Relaxed structures: RhCo4

Superlattices of RhCo4 and PtCo4 were built with (100) interfaces. Each has n planes of Rh and then n of Pt, and n was varied. Indices refer to the conventional cell of the ordered crystal (I4/m). On the cubic axes of the simpler crystal in which Co and Rh aren't told apart, (100) is of the type {310}. Each stands free: its atoms and lattice relaxed, so the two kinds of layer share one in-plane lattice. The two pure crystals are given unstrained, in the same structure.

PtRhCo8 (P4/m), 1 + 1 superlattice, spin-polarized, relaxed in PBEsol (VASP):
{"group": "P4/m", "cell": {"a": 5.635, "c": 3.559}, "sites": [["Co", "4j", 0.1962, 0.5946, 0], ["Co", "4k", 0.097, 0.3091, 0.5], ["Pt", "1a", 0, 0, 0], ["Rh", "1d", 0.5, 0.5, 0.5]]}
